Relaxed structures: Cd2TiSnO6

Biaxial strain was applied to Cd2TiSnO6 in the (0001) plane. Positive strain is tensile. The atoms and the rest of the lattice relaxed, so that the only stress is the imposed one.

Cd2TiSnO6 (R3), -1% biaxial strain in the (0001) plane, relaxed in r2SCAN (VASP):
{"group": "R3", "cell": {"a": 5.334, "c": 15.118}, "sites": [["Cd", "3a", 0, 0, 0.3626], ["Cd", "3a", 0, 0, 0.6359], ["O", "9b", 0.0054, 0.6198, 0.4255], ["O", "9b", 0.0574, 0.3629, 0.9085], ["Sn", "3a", 0, 0, 0.8474], ["Ti", "3a", 0, 0, 0.1521]]}

Cd2TiSnO6 (R3), +1% biaxial strain in the (0001) plane, relaxed in r2SCAN (VASP):
{"group": "R3", "cell": {"a": 5.442, "c": 14.804}, "sites": [["Cd", "3a", 0, 0, 0.3671], ["Cd", "3a", 0, 0, 0.6351], ["O", "9b", 0.0291, 0.304, 0.7578], ["O", "9b", 0.0532, 0.7147, 0.908], ["Sn", "3a", 0, 0, 0.1517], ["Ti", "3a", 0, 0, 0.8489]]}

Cd2TiSnO6 (R3), +2% biaxial strain in the (0001) plane, relaxed in r2SCAN (VASP):
{"group": "R3", "cell": {"a": 5.496, "c": 14.659}, "sites": [["Cd", "3a", 0, 0, 0.3659], ["Cd", "3a", 0, 0, 0.6314], ["O", "9b", 0.0049, 0.6183, 0.4254], ["O", "9b", 0.0585, 0.3625, 0.9091], ["Sn", "3a", 0, 0, 0.8487], ["Ti", "3a", 0, 0, 0.1505]]}

Cd2TiSnO6 (R3), +2% biaxial strain in the (0001) plane, other dimensions held, relaxed in r2SCAN (VASP):
{"group": "R3", "cell": {"a": 5.496, "c": 14.971}, "sites": [["Cd", "3a", 0, 0, 0.3642], ["Cd", "3a", 0, 0, 0.632], ["O", "9b", 0.0044, 0.6186, 0.4264], ["O", "9b", 0.0583, 0.362, 0.9085], ["Sn", "3a", 0, 0, 0.8479], ["Ti", "3a", 0, 0, 0.1512]]}
